Relaxed structures from a DFT study of Si on N's site in AlN (P63mc)

They can include metastable forms and reference structures, such as a clean host or a free molecule. Learned potentials proposed many of the starting structures, and made any amorphous part.

A periodic cell (Al32N31Si, charge -1), relaxed in r2SCAN:
64
Lattice="7.7677 2.6908 -4.9791 -1.5535 8.0724 -4.9791 7.7677 2.6908 4.9791" pbc="T T T"
N 4.596 9.796 -8.043
N 7.851 9.776 -8.043
Al 6.216 9.005 -7.461
N 7.756 6.341 -5.698
N 3.106 8.945 -5.552
N 6.218 8.983 -5.567
N 9.344 8.951 -5.555
N 10.903 11.653 -5.556
N 4.667 6.277 -5.539
Al 7.762 4.489 -5.302
Al 0.016 7.204 -4.963
Al 6.231 7.177 -4.977
Al 9.288 7.155 -4.96
Al 10.882 9.865 -4.969
Al 12.431 12.6 -4.959
Al 3.119 7.17 -4.941
Al 4.654 9.831 -4.949
Al 7.786 9.822 -4.947
N 1.566 4.468 -3.08
N 4.553 4.464 -3.068
Si 7.78 4.479 -3.074
N 10.995 4.461 -3.064
N 12.377 7.207 -3.07
N 6.18 7.281 -3.069
N 9.351 7.271 -3.064
N 7.778 9.845 -3.07
N 4.683 9.867 -3.08
N 10.875 9.868 -3.073
N 13.932 9.897 -3.07
N 3.136 7.161 -3.05
Al 3.053 3.564 -2.457
Al 1.609 6.22 -2.466
Al 4.702 6.256 -2.485
Al 10.845 6.262 -2.482
Al 3.187 8.954 -2.466
Al 6.209 9.03 -2.458
Al 9.348 9.014 -2.464
Al 12.416 8.979 -2.462
Al 10.852 11.619 -2.464
Al 9.564 3.449 -2.363
Al 5.989 3.462 -2.367
Al 7.765 6.539 -2.367
N 1.604 0.869 -0.719
N 13.922 6.259 -0.719
N 3.075 3.568 -0.559
N 4.667 6.276 -0.585
N 10.867 6.271 -0.588
N 6.216 9.009 -0.559
N 9.343 8.985 -0.573
N 6.119 3.544 -0.478
N 9.41 3.537 -0.474
N 7.76 6.386 -0.477
Al 7.762 4.49 -0.169
Al 3.092 1.768 0.017
Al 4.606 4.496 0.04
Al 10.923 4.494 0.032
Al 6.178 7.22 0.04
Al 9.351 7.202 0.031
Al 12.437 7.163 0.003
N 7.755 4.493 1.843
N 10.899 4.489 1.909
Al 6.173 3.596 2.385
Al 9.331 3.584 2.385
Al 7.742 6.311 2.385

A periodic cell (Al32N31Si, charge +1, atomic moments summing to 1.1 μB), relaxed in r2SCAN:
64
Lattice="7.7677 2.6908 -4.9791 -1.5535 8.0724 -4.9791 7.7677 2.6908 4.9791" pbc="T T T"
N 7.838 9.775 -8.043
N 4.637 9.865 -8.033
Al 6.221 9.001 -7.451
Al 7.8 4.47 -5.621
N 7.759 6.332 -5.645
N 3.122 8.958 -5.56
N 6.22 8.975 -5.564
N 9.341 8.951 -5.553
N 10.902 11.655 -5.553
N 4.667 6.277 -5.537
Al 4.657 4.487 -4.966
Al 0.025 7.177 -4.965
Al 3.114 7.173 -4.955
Al 6.212 7.181 -4.966
Al 9.304 7.16 -4.958
Al 4.666 9.832 -4.955
Al 7.78 9.821 -4.964
Al 10.878 9.866 -4.969
Al 12.434 12.582 -4.958
Si 7.803 4.47 -3.239
N 1.555 4.467 -3.082
N 4.546 4.488 -3.064
N 10.99 4.473 -3.065
N 3.116 7.171 -3.059
N 9.311 7.199 -3.054
N 12.373 7.207 -3.063
N 6.154 7.278 -3.064
N 7.783 9.832 -3.085
N 4.676 9.877 -3.081
N 10.877 9.867 -3.074
N 13.929 9.902 -3.065
Al 3.045 3.563 -2.459
Al 1.61 6.22 -2.466
Al 4.665 6.278 -2.478
Al 10.852 6.26 -2.471
Al 3.186 8.95 -2.467
Al 6.204 9.04 -2.46
Al 9.348 8.991 -2.468
Al 12.412 8.981 -2.452
Al 10.869 11.629 -2.469
Al 9.616 3.419 -2.384
Al 5.925 3.502 -2.331
Al 7.697 6.576 -2.332
N 1.641 0.849 -0.707
N 13.936 6.263 -0.664
N 3.087 3.569 -0.561
N 4.661 6.28 -0.583
N 10.875 6.273 -0.585
N 6.222 8.999 -0.562
N 9.339 8.964 -0.58
N 6.172 3.582 -0.478
N 9.358 3.569 -0.508
N 7.752 6.32 -0.48
Al 3.12 1.774 0.014
Al 4.605 4.511 0.043
Al 7.767 4.485 0.001
Al 10.923 4.5 0.015
Al 6.164 7.213 0.041
Al 9.354 7.189 0.023
N 10.913 4.49 1.893
N 7.765 4.488 1.996
Al 9.4 3.544 2.389
Al 6.128 3.576 2.41
Al 7.737 6.362 2.409

A periodic cell (Al32N31Si, charge +3, atomic moments summing to 1 μB), relaxed in r2SCAN:
64
Lattice="7.7677 2.6908 -4.9791 -1.5535 8.0724 -4.9791 7.7677 2.6908 4.9791" pbc="T T T"
N 7.78 9.847 -8.027
N 4.674 9.872 -8.041
Al 3.127 8.959 -7.455
Al 6.219 8.976 -7.42
N 3.111 8.963 -5.568
N 10.88 11.638 -5.557
N 4.672 6.272 -5.513
N 6.229 8.911 -5.532
N 9.301 8.905 -5.526
Al 4.674 4.481 -4.961
N 7.763 6.016 -5.038
Al -0.001 7.181 -4.951
Al 4.662 9.817 -4.986
Al 7.766 9.808 -4.961
Al 10.843 9.852 -4.952
Al 12.417 12.569 -4.966
Al 6.188 7.149 -4.856
Al 9.334 7.146 -4.858
Al 3.112 7.188 -4.943
Si 7.776 4.911 -3.575
N 4.608 4.491 -3.056
N 10.922 4.492 -3.067
N 3.089 7.164 -3.051
N 12.376 7.204 -3.087
N 7.777 9.833 -3.08
N 4.641 9.85 -3.111
N 10.889 9.881 -3.06
N 1.577 4.488 -3.041
N 13.926 9.892 -3.042
N 6.173 7.241 -2.946
N 9.332 7.229 -2.947
Al 3.132 8.938 -2.47
Al 6.18 9.051 -2.459
Al 6.037 3.518 -2.429
Al 9.51 3.5 -2.423
Al 3.08 3.571 -2.439
Al 1.565 6.255 -2.436
Al 4.624 6.28 -2.443
Al 10.872 6.277 -2.446
Al 9.365 9.034 -2.445
Al 12.41 8.972 -2.43
Al 7.75 6.721 -2.111
Al -0.006 1.717 -0.974
N 1.598 0.859 -0.675
N 13.928 6.241 -0.688
N 6.209 3.584 -0.561
N 9.324 3.573 -0.553
N 4.624 6.27 -0.565
N 10.895 6.271 -0.568
N 6.21 8.998 -0.568
N 9.324 8.985 -0.559
N 3.078 3.569 -0.55
N 7.756 6.317 -0.277
Al 3.116 1.777 0.006
Al 7.766 4.413 -0.002
Al 4.613 4.497 0.015
Al 10.916 4.493 0.008
Al 9.456 7.244 0.057
Al 6.056 7.253 0.054
Al 7.748 6.338 1.845
N 10.919 4.499 1.889
N 7.763 4.464 2.043
Al 6.053 3.519 2.395
Al 9.47 3.514 2.403

A periodic cell (Al32N31Si, atomic moments summing to 0.5 μB), relaxed in r2SCAN:
64
Lattice="7.7677 2.6908 -4.9791 -1.5535 8.0724 -4.9791 7.7677 2.6908 4.9791" pbc="T T T"
N 7.842 9.785 -8.045
N 4.637 9.868 -8.037
Al 6.226 9.001 -7.455
Al 3.102 8.944 -7.448
N 7.756 6.345 -5.69
N 9.344 8.949 -5.553
N 3.118 8.952 -5.56
N 6.22 8.981 -5.566
N 10.905 11.654 -5.553
N 4.666 6.277 -5.541
Al 7.773 4.482 -5.412
Al 0.023 7.195 -4.972
Al 3.117 7.172 -4.952
Al 6.224 7.177 -4.979
Al 9.289 7.153 -4.968
Al 4.662 9.832 -4.952
Al 10.878 9.866 -4.968
Al 12.434 12.599 -4.968
Al 7.786 9.815 -4.946
Si 7.826 4.451 -3.16
N 1.563 4.471 -3.084
N 4.553 4.483 -3.069
N 10.986 4.465 -3.066
N 3.119 7.171 -3.057
N 9.309 7.199 -3.058
N 12.375 7.207 -3.07
N 6.164 7.27 -3.068
N 7.781 9.832 -3.074
N 4.68 9.867 -3.085
N 10.875 9.868 -3.071
N 13.93 9.9 -3.069
Al 3.049 3.566 -2.46
Al 1.603 6.222 -2.467
Al 4.669 6.274 -2.484
Al 10.855 6.256 -2.476
Al 3.183 8.957 -2.468
Al 6.207 9.032 -2.46
Al 9.343 8.99 -2.469
Al 12.415 8.979 -2.458
Al 9.592 3.435 -2.343
Al 5.946 3.512 -2.329
Al 7.702 6.55 -2.328
N 1.623 0.858 -0.727
N 13.92 6.257 -0.712
N 3.08 3.57 -0.562
N 4.662 6.28 -0.586
N 10.869 6.27 -0.588
N 6.218 9.003 -0.562
N 9.343 8.97 -0.581
N 9.4 3.544 -0.466
N 6.144 3.567 -0.474
N 7.753 6.352 -0.474
Al 7.773 4.483 -0.081
Al 3.103 1.767 0.007
Al 4.601 4.506 0.044
Al 10.929 4.497 0.033
Al 6.168 7.219 0.045
Al 9.354 7.195 0.028
Al 12.433 7.168 0
N 7.761 4.49 1.895
N 10.912 4.494 1.905
Al 6.161 3.587 2.393
Al 9.36 3.567 2.384
Al 7.743 6.327 2.394

A periodic cell (Al32N31Si, charge +2, atomic moments summing to 0.5 μB), relaxed in r2SCAN:
64
Lattice="7.7677 2.6908 -4.9791 -1.5535 8.0724 -4.9791 7.7677 2.6908 4.9791" pbc="T T T"
N 7.799 9.806 -8.031
N 4.666 9.88 -8.029
Al 3.123 8.966 -7.454
Al 6.22 8.977 -7.425
N 3.119 8.964 -5.567
N 10.886 11.636 -5.555
N 4.673 6.275 -5.51
N 6.229 8.911 -5.539
N 9.306 8.895 -5.524
Al 4.673 4.483 -4.959
N 7.76 6.012 -5.003
Al 0.01 7.185 -4.953
Al 4.666 9.82 -4.98
Al 7.768 9.809 -4.975
Al 12.416 12.582 -4.954
Al 3.115 7.189 -4.94
Al 10.843 9.849 -4.949
Al 6.194 7.148 -4.833
Al 9.321 7.132 -4.837
Si 7.806 4.847 -3.491
N 1.58 4.48 -3.05
N 4.598 4.497 -3.054
N 10.939 4.485 -3.07
N 12.372 7.212 -3.085
N 7.777 9.84 -3.099
N 4.639 9.872 -3.108
N 10.882 9.886 -3.057
N 3.087 7.167 -3.047
N 13.92 9.892 -3.045
N 9.326 7.237 -2.932
N 6.129 7.305 -2.941
Al 9.488 3.487 -2.482
Al 10.862 6.274 -2.452
Al 3.142 8.944 -2.47
Al 6.18 9.075 -2.454
Al 6.051 3.549 -2.423
Al 3.08 3.569 -2.443
Al 1.573 6.24 -2.436
Al 4.631 6.292 -2.446
Al 9.352 9.029 -2.443
Al 12.405 8.977 -2.427
Al 7.693 6.641 -2.162
Al 0.023 1.695 -0.894
N 1.647 0.835 -0.728
N 13.92 6.242 -0.691
N 9.324 3.569 -0.579
N 4.626 6.272 -0.563
N 10.894 6.272 -0.573
N 6.208 9.018 -0.558
N 9.333 8.989 -0.558
N 3.075 3.568 -0.549
N 6.203 3.583 -0.548
N 7.748 6.334 -0.268
Al 3.118 1.772 0.003
Al 7.768 4.427 -0.029
Al 4.611 4.497 0.019
Al 10.911 4.491 -0.012
Al 9.44 7.241 0.036
Al 6.063 7.263 0.048
Al 7.745 6.332 1.844
N 10.923 4.503 1.869
N 7.764 4.465 2.049
Al 6.064 3.54 2.401
Al 9.467 3.521 2.382

A periodic cell (Al32N31Si, charge +2, atomic moments summing to 1.6 μB), relaxed in r2SCAN:
64
Lattice="7.7677 2.6908 -4.9791 -1.5535 8.0724 -4.9791 7.7677 2.6908 4.9791" pbc="T T T"
N 4.641 9.844 -8.039
N 7.804 9.824 -8.037
Al 6.213 8.988 -7.442
Al 7.769 4.486 -5.784
N 7.764 6.34 -5.649
N 3.112 8.964 -5.555
N 6.218 8.97 -5.555
N 9.332 8.963 -5.556
N 10.887 11.656 -5.556
N 4.668 6.276 -5.538
Al 4.662 4.487 -4.97
Al 0.012 7.178 -4.967
Al 3.114 7.173 -4.958
Al 6.214 7.175 -4.97
Al 9.312 7.171 -4.968
Al 4.664 9.822 -4.952
Al 10.875 9.868 -4.968
Al 12.429 12.57 -4.968
Al 7.774 9.813 -4.947
Si 7.779 4.481 -3.394
N 1.569 4.487 -3.082
N 4.609 4.483 -3.059
N 10.932 4.477 -3.057
N 3.116 7.172 -3.063
N 6.192 7.224 -3.059
N 9.332 7.206 -3.06
N 12.377 7.201 -3.071
N 7.78 9.828 -3.07
N 4.668 9.854 -3.082
N 10.881 9.864 -3.073
N 13.936 9.901 -3.071
Al 3.065 3.576 -2.46
Al 1.601 6.245 -2.467
Al 4.662 6.279 -2.471
Al 10.86 6.273 -2.463
Al 3.162 8.947 -2.467
Al 6.204 9.015 -2.46
Al 9.355 8.995 -2.464
Al 12.418 8.977 -2.456
Al 10.87 11.62 -2.465
Al 5.942 3.443 -2.315
Al 9.607 3.424 -2.31
Al 7.758 6.59 -2.315
N 1.611 0.866 -0.669
N 13.928 6.254 -0.67
N 3.094 3.577 -0.566
N 4.658 6.282 -0.582
N 10.877 6.277 -0.576
N 6.218 8.989 -0.567
N 9.33 8.97 -0.576
N 6.192 3.584 -0.477
N 9.342 3.578 -0.474
N 7.76 6.303 -0.477
Al 3.113 1.785 0.012
Al 4.609 4.516 0.036
Al 7.766 4.488 0.042
Al 10.926 4.508 0.032
Al 6.163 7.208 0.036
Al 9.363 7.196 0.027
N 10.916 4.496 1.909
N 7.764 4.489 2.049
Al 6.105 3.55 2.402
Al 9.418 3.534 2.401
Al 7.747 6.395 2.402

A periodic cell (Al32N31Si, charge +5), relaxed in r2SCAN:
64
Lattice="7.7677 2.6908 -4.9791 -1.5535 8.0724 -4.9791 7.7677 2.6908 4.9791" pbc="T T T"
N 4.717 9.869 -8.087
N 7.765 9.844 -8.045
Al 6.215 8.969 -7.415
Al 7.77 4.406 -5.767
N 3.085 8.911 -5.596
N 10.896 11.615 -5.591
N 4.636 6.217 -5.523
N 6.198 8.947 -5.525
N 9.306 8.946 -5.524
N 7.755 6.161 -5.186
Al 6.143 7.17 -5.054
Al 9.367 7.164 -5.063
Al 3.087 7.134 -4.99
Al 4.611 9.828 -5.017
Al 7.752 9.831 -4.987
Al 10.87 9.849 -4.998
Al 12.44 12.51 -5.015
Al -0.01 7.173 -4.949
Si 7.75 5.937 -3.408
N 4.691 4.454 -3.074
N 10.838 4.457 -3.082
N 3.114 7.129 -3.095
N 12.344 7.154 -3.076
N 4.583 9.837 -3.138
N 7.766 9.791 -3.09
N 10.926 9.856 -3.103
N 1.621 4.477 -2.951
N 6.371 7.077 -2.982
N 9.134 7.064 -2.973
N 13.925 9.86 -2.947
Al 6.118 9.042 -2.629
Al 9.405 9.029 -2.617
Al 4.66 6.222 -2.462
Al 3.075 8.917 -2.502
Al 10.909 11.643 -2.507
Al 3.158 3.525 -2.439
Al 6.15 3.537 -2.448
Al 9.407 3.523 -2.429
Al 10.834 6.218 -2.445
Al 1.577 6.275 -2.438
Al 12.396 8.911 -2.424
Al 7.757 7.582 -1.526
N 6.305 8.813 -0.691
N 9.22 8.809 -0.683
N 1.587 0.825 -0.638
N 3.107 3.531 -0.559
N 6.219 3.577 -0.574
N 9.305 3.572 -0.561
N 4.622 6.226 -0.583
N 10.914 6.228 -0.568
N 13.967 6.197 -0.65
N 7.763 6.319 -0.151
Al 3.102 1.745 -0.001
Al 7.761 4.425 0.029
Al 10.917 4.446 -0.001
Al 4.627 4.452 0.016
Al 12.466 7.111 0.014
Al 6.01 7.126 0.18
Al 9.52 7.126 0.178
N 10.912 4.455 1.881
Al 7.773 6.306 1.964
N 7.759 4.436 2.084
Al 6.077 3.516 2.435
Al 9.431 3.509 2.44

A periodic cell (Al32N31Si, charge +4, atomic moments summing to 0.4 μB), relaxed in r2SCAN:
64
Lattice="7.7677 2.6908 -4.9791 -1.5535 8.0724 -4.9791 7.7677 2.6908 4.9791" pbc="T T T"
N 4.702 9.838 -8.1
N 7.812 9.756 -8.056
Al 6.22 8.979 -7.429
Al 7.768 4.409 -5.748
N 3.08 8.91 -5.585
N 10.898 11.609 -5.597
N 4.63 6.218 -5.524
N 9.314 8.936 -5.514
N 6.192 8.973 -5.539
N 7.739 6.181 -5.203
Al 6.127 7.202 -5.068
Al 3.082 7.13 -4.985
Al 9.36 7.155 -5.037
Al 7.756 9.832 -4.983
Al 10.875 9.846 -4.998
Al 4.604 9.852 -5.025
Al 12.437 12.503 -5.009
Al 4.709 4.42 -4.947
Al 0 7.162 -4.942
Si 7.66 5.967 -3.403
N 4.756 4.441 -3.058
N 10.779 4.425 -3.064
N 3.118 7.121 -3.091
N 12.324 7.152 -3.079
N 7.761 9.801 -3.084
N 4.555 9.853 -3.139
N 10.923 9.857 -3.102
N 1.653 4.451 -2.956
N 9.123 7.08 -2.982
N 6.31 7.182 -3.023
N 13.925 9.85 -2.94
Al 9.4 9.031 -2.62
Al 6.098 9.068 -2.628
Al 6.346 3.57 -2.487
Al 4.679 6.226 -2.472
Al 3.044 8.915 -2.507
Al 10.917 11.649 -2.501
Al 3.207 3.522 -2.435
Al 9.282 3.465 -2.435
Al 1.597 6.244 -2.432
Al 10.811 6.196 -2.446
Al 12.388 8.906 -2.424
Al 7.747 7.583 -1.55
N 13.966 6.192 -0.652
N 6.307 8.815 -0.689
N 9.228 8.808 -0.691
N 1.585 0.818 -0.641
N 6.226 3.592 -0.566
N 4.632 6.229 -0.585
N 10.922 6.225 -0.567
N 3.106 3.526 -0.549
N 9.331 3.564 -0.522
N 7.768 6.331 -0.153
Al 3.089 1.738 0.019
Al 4.636 4.448 0.005
Al 7.775 4.425 0.018
Al 10.923 4.439 0.003
Al 6.017 7.129 0.189
Al 9.525 7.125 0.173
N 10.924 4.455 1.889
Al 7.784 6.308 1.976
N 7.756 4.44 2.09
Al 6.067 3.53 2.433
Al 9.432 3.52 2.436

A periodic cell (Al32N31Si, charge +5), relaxed in r2SCAN:
64
Lattice="7.7677 2.6908 -4.9791 -1.5535 8.0724 -4.9791 7.7677 2.6908 4.9791" pbc="T T T"
N 4.62 9.861 -8.088
N 7.759 10.043 -8.035
Al 6.17 8.995 -7.451
Al 3.107 8.936 -7.425
Al 8.905 10.984 -6.557
N 9.223 9.122 -5.682
N 10.676 11.642 -5.682
Al 7.634 4.544 -5.572
N 4.628 6.28 -5.585
N 7.732 6.351 -5.603
N 6.18 8.968 -5.566
N 3.098 8.97 -5.53
Al 3.095 7.164 -4.995
Al 6.153 7.176 -4.992
Al 9.274 7.224 -5.007
Al 4.66 9.877 -5.01
Al 10.866 9.853 -4.96
Al 12.347 12.548 -5.009
Al 7.632 9.791 -4.791
Si 9.051 3.727 -3.472
N 1.53 4.427 -3.122
N 10.702 4.377 -3.055
N 4.641 4.494 -3.089
N 3.061 7.184 -3.082
N 6.181 7.161 -3.089
N 9.291 7.186 -3.108
N 12.363 7.152 -3.095
N 4.682 9.888 -3.123
N 10.841 9.868 -3.085
N 13.953 9.909 -3.094
N 7.741 9.826 -2.934
Al 1.578 6.157 -2.643
Al 3.209 8.981 -2.643
Al 6.067 3.511 -2.456
Al 3.093 3.619 -2.451
Al 4.641 6.271 -2.478
Al 10.816 6.278 -2.471
Al 7.745 6.416 -2.457
Al 6.165 8.94 -2.452
Al 12.406 8.964 -2.5
Al 9.335 8.96 -2.446
N 3.064 3.64 -0.573
N 6.208 3.606 -0.599
N 7.734 6.247 -0.6
N 13.885 6.248 -0.624
N 4.614 6.289 -0.596
N 10.842 6.281 -0.586
N 6.13 8.954 -0.575
N 9.3 8.95 -0.551
N 1.483 0.92 -0.36
N 9.343 3.557 -0.294
Al 3.153 1.857 -0.103
Al 7.719 9.767 -0.103
Al 4.63 4.515 0.002
Al 7.745 4.479 0.03
Al 9.296 7.144 -0.03
Al 6.159 7.16 0.003
Al 12.38 7.202 -0.013
Al 10.855 4.613 0.189
N 10.88 4.502 2.046
N 7.724 4.492 2.05
Al 6.112 3.569 2.448
Al 9.319 3.571 2.375
Al 7.716 6.349 2.449

A periodic cell (Al78N77Si, charge -1), relaxed in r2SCAN:
156
Lattice="10.8748 2.6908 4.9791 6.2141 5.3816 -9.9581 -1.5535 8.0724 9.9581" pbc="T T T"
Al 8.011 6.146 -7.35
N 10.897 6.276 -5.558
N 4.559 6.233 -5.463
N 7.854 6.233 -5.461
Al 6.205 7.185 -5.15
Al 12.438 7.182 -4.976
Al 4.64 4.456 -4.938
Al 9.355 7.189 -4.941
N 6.196 7.187 -3.153
N 7.748 4.478 -3.052
N 15.459 7.09 -3.077
N 9.323 7.194 -3.053
N 12.401 7.171 -3.072
N 7.765 9.886 -3.054
N 10.828 9.879 -3.09
N 13.855 9.855 -3.082
N 4.649 4.467 -3.049
Al 3.091 3.583 -2.477
Al 6.2 3.577 -2.477
Al 13.934 6.233 -2.486
Al 4.659 6.288 -2.526
Al 7.737 6.298 -2.54
Al 10.856 6.28 -2.479
Al 6.199 8.968 -2.525
Al 9.301 8.984 -2.478
Al 12.346 8.97 -2.485
Al 15.286 8.838 -2.374
N 1.61 0.869 -0.708
N 3.085 3.584 -0.577
N 6.194 3.587 -0.587
N 4.655 6.283 -0.61
N 7.742 6.294 -0.63
N 10.863 6.283 -0.583
N 13.963 6.266 -0.593
N 6.201 8.973 -0.608
N 9.307 8.979 -0.59
N 12.392 8.977 -0.587
N 4.661 11.687 -0.576
N 7.77 11.663 -0.585
N 10.872 11.663 -0.59
N 13.979 11.664 -0.582
Al 3.095 1.784 0.008
Al 4.64 4.491 -0.001
Al 7.739 4.508 -0.029
Al 10.865 4.489 -0.009
Al 3.11 7.184 -0.008
Al 6.2 7.184 -0.011
Al 9.293 7.181 -0.032
Al 12.425 7.184 -0.014
Al 4.662 9.887 0.001
Al 7.752 9.867 -0.008
Al 10.852 9.872 0.007
Al 13.934 9.879 0.043
Al 6.221 12.583 0.011
Al 9.32 12.56 0.003
Si 0.002 1.797 1.9
N 3.23 1.78 1.905
N 4.647 4.49 1.9
N 7.739 4.505 1.858
N 10.87 4.487 1.891
N 1.591 4.603 1.903
N 3.13 7.218 1.891
N 6.209 7.182 1.894
N 9.298 7.179 1.856
N 12.441 7.19 1.871
N 7.781 9.835 1.891
N 4.668 9.891 1.901
N 10.87 9.863 1.903
N 13.956 9.886 1.931
N 6.292 12.471 1.906
N 9.345 12.546 1.907
N 12.425 12.562 1.899
N 15.509 12.58 1.931
Al 9.277 3.579 2.41
Al 10.868 6.317 2.411
Al 3.078 3.58 2.487
Al 6.204 3.595 2.48
Al 4.658 6.284 2.482
Al 7.762 6.282 2.481
Al 1.582 6.355 2.49
Al 3.118 8.997 2.481
Al 6.211 8.975 2.484
Al 9.324 8.952 2.486
Al 12.421 8.969 2.503
Al 7.813 11.605 2.498
Al 4.662 11.702 2.491
Al 10.888 11.653 2.496
Al 13.971 11.674 2.51
Al 9.397 14.344 2.5
Al 12.448 14.353 2.494
N 9.255 3.563 4.266
N 10.868 6.35 4.266
N 3.095 3.592 4.394
N 6.2 3.589 4.38
N 1.568 6.31 4.389
N 4.662 6.287 4.385
N 7.772 6.277 4.387
N 3.113 8.982 4.38
N 6.213 8.97 4.387
N 9.319 8.974 4.382
N 12.426 8.981 4.395
N 7.781 11.646 4.398
N 4.657 11.672 4.4
N 10.874 11.663 4.393
N 13.98 11.675 4.402
N 12.43 14.35 4.389
N -0.01 3.704 4.492
Al 10.87 4.489 4.659
Al 1.57 4.522 5.016
Al 4.652 4.491 4.968
Al 7.769 4.476 4.978
Al 3.117 7.194 4.981
Al 6.221 7.174 4.981
Al 9.332 7.174 4.98
Al 12.402 7.176 4.987
Al 1.554 9.865 4.963
Al 4.663 9.874 4.974
Al 7.769 9.859 4.98
Al 10.87 9.869 4.978
Al 6.223 12.528 5.019
Al 9.322 12.557 4.986
Al 12.425 12.561 4.982
Al 13.976 15.275 4.987
N 0 7.161 6.849
N 1.568 9.876 6.848
N 3.106 7.187 6.879
N 6.213 7.176 6.88
N 9.268 7.289 6.875
N 4.656 9.864 6.873
N 7.737 9.903 6.876
N 10.865 9.889 6.881
N 12.406 12.533 6.878
N 9.305 12.563 6.887
Al 0.028 8.955 7.396
Al 1.552 6.292 7.479
Al 4.658 6.285 7.467
Al 7.786 6.268 7.467
Al 3.105 8.976 7.471
Al 6.207 8.969 7.461
Al 9.285 9.037 7.468
Al 7.748 11.678 7.479
Al 10.857 11.665 7.472
Al 10.867 6.565 7.583
N 3.112 8.969 9.367
N 6.205 8.971 9.358
N 9.304 8.996 9.361
N 7.751 11.674 9.375
N 10.864 11.663 9.37
Al 7.752 9.873 9.942
Al 10.871 9.862 9.943
Al 6.21 7.179 9.954
Al 9.289 7.214 10
Al 4.657 9.87 9.958
N 7.772 9.856 11.826
N 4.703 9.872 11.853
Al 9.321 8.989 12.461

A periodic cell (Al78N77Si, charge +1, atomic moments summing to 1 μB), relaxed in r2SCAN:
156
Lattice="10.8748 2.6908 4.9791 6.2141 5.3816 -9.9581 -1.5535 8.0724 9.9581" pbc="T T T"
Al 8.064 6.111 -7.386
N 10.888 6.274 -5.556
N 4.612 6.268 -5.501
N 7.806 6.26 -5.523
Al 6.212 7.178 -5.005
Al 12.432 7.179 -4.966
Al 4.659 4.466 -4.943
Al 9.347 7.184 -4.945
N 4.654 4.48 -3.057
N 7.755 4.488 -3.054
N 6.209 7.179 -3.095
N 9.327 7.176 -3.054
N 12.412 7.175 -3.06
N 15.5 7.16 -3.069
N 7.759 9.865 -3.063
N 10.825 9.876 -3.084
N 13.855 9.878 -3.083
Al 3.104 3.583 -2.478
Al 6.204 3.582 -2.475
Al 13.952 6.245 -2.486
Al 4.66 6.281 -2.488
Al 7.757 6.287 -2.493
Al 10.867 6.27 -2.461
Al 6.203 8.969 -2.487
Al 9.3 8.971 -2.476
Al 12.339 8.973 -2.482
Al 15.226 8.875 -2.361
N 1.637 0.848 -0.707
N 3.092 3.579 -0.577
N 6.201 3.584 -0.582
N 4.657 6.278 -0.588
N 7.753 6.288 -0.596
N 10.874 6.273 -0.552
N 13.983 6.282 -0.595
N 6.205 8.971 -0.586
N 9.319 8.97 -0.585
N 12.412 8.976 -0.585
N 7.781 11.648 -0.587
N 4.663 11.681 -0.575
N 10.877 11.656 -0.587
N 13.977 11.663 -0.581
Al 3.127 1.78 -0.005
Al 4.649 4.485 0.006
Al 7.742 4.5 -0.013
Al 10.874 4.484 0.034
Al 3.109 7.179 0.001
Al 6.203 7.18 0.006
Al 9.302 7.182 -0.013
Al 12.438 7.186 -0.005
Al 4.662 9.879 0.009
Al 7.764 9.858 0.003
Al 10.862 9.869 0.014
Al 13.943 9.887 0.048
Al 6.236 12.549 -0.001
Al 9.329 12.552 0.006
Al 12.42 12.56 0.006
Si 0.026 1.78 1.746
N 3.227 1.781 1.896
N 1.55 4.523 1.908
N 4.643 4.485 1.905
N 7.736 4.501 1.879
N 3.119 7.192 1.897
N 6.205 7.179 1.904
N 9.299 7.181 1.879
N 12.447 7.19 1.886
N 7.779 9.833 1.901
N 4.661 9.883 1.907
N 10.876 9.859 1.911
N 13.974 9.878 1.931
N 6.284 12.466 1.899
N 9.342 12.545 1.912
N 12.429 12.554 1.907
N 15.521 12.568 1.93
N 10.879 4.481 2.003
Al 9.244 3.554 2.412
Al 10.872 6.357 2.414
Al 3.097 3.573 2.497
Al 6.197 3.59 2.489
Al 1.575 6.323 2.49
Al 4.658 6.278 2.492
Al 7.754 6.286 2.49
Al 3.117 8.979 2.489
Al 6.21 8.97 2.493
Al 9.324 8.962 2.496
Al 12.43 8.975 2.507
Al 7.819 11.597 2.502
Al 10.888 11.65 2.503
Al 4.671 11.677 2.5
Al 13.976 11.668 2.518
Al 9.406 14.338 2.502
Al 12.447 14.34 2.501
N 9.269 3.567 4.308
Al 10.902 4.467 4.331
N 10.869 6.332 4.31
N 3.095 3.583 4.394
N 6.2 3.586 4.388
N 1.564 6.281 4.384
N 4.66 6.279 4.39
N 7.768 6.277 4.392
N 3.113 8.97 4.384
N 6.214 8.973 4.393
N 9.318 8.975 4.394
N 12.425 8.971 4.403
N 4.661 11.671 4.399
N 7.776 11.656 4.401
N 10.874 11.658 4.403
N 13.981 11.669 4.41
N 12.43 14.351 4.402
N -0.015 3.636 4.455
Al 1.569 4.499 5.012
Al 4.649 4.488 4.976
Al 7.75 4.487 4.976
Al 3.114 7.181 4.981
Al 6.21 7.178 4.981
Al 9.311 7.183 4.977
Al 12.42 7.177 4.982
Al 1.57 9.872 4.962
Al 4.662 9.87 4.978
Al 7.764 9.866 4.989
Al 10.871 9.868 4.989
Al 6.22 12.536 5.015
Al 9.325 12.555 4.997
Al 12.424 12.556 4.99
Al 13.978 15.257 4.983
N 1.586 9.879 6.848
N 0.008 7.14 6.85
N 3.101 7.181 6.878
N 6.196 7.186 6.879
N 9.246 7.278 6.875
N 4.659 9.871 6.875
N 7.737 9.91 6.887
N 10.869 9.877 6.895
N 12.417 12.541 6.89
N 9.315 12.558 6.901
Al 0.087 8.919 7.375
Al 1.562 6.27 7.478
Al 4.65 6.284 7.471
Al 7.742 6.293 7.476
Al 3.121 8.97 7.471
Al 6.204 8.976 7.468
Al 9.277 9.043 7.472
Al 7.754 11.685 7.497
Al 10.864 11.664 7.49
Al 10.802 6.596 7.596
N 3.125 8.961 9.367
N 6.213 8.968 9.365
N 9.312 8.976 9.367
N 7.766 11.671 9.408
N 10.87 11.661 9.402
Al 10.877 9.847 9.944
Al 9.285 7.196 10.006
Al 4.667 9.864 9.962
Al 7.758 9.86 9.952
N 7.775 9.847 11.842
N 4.706 9.87 11.861
Al 9.326 8.978 12.462
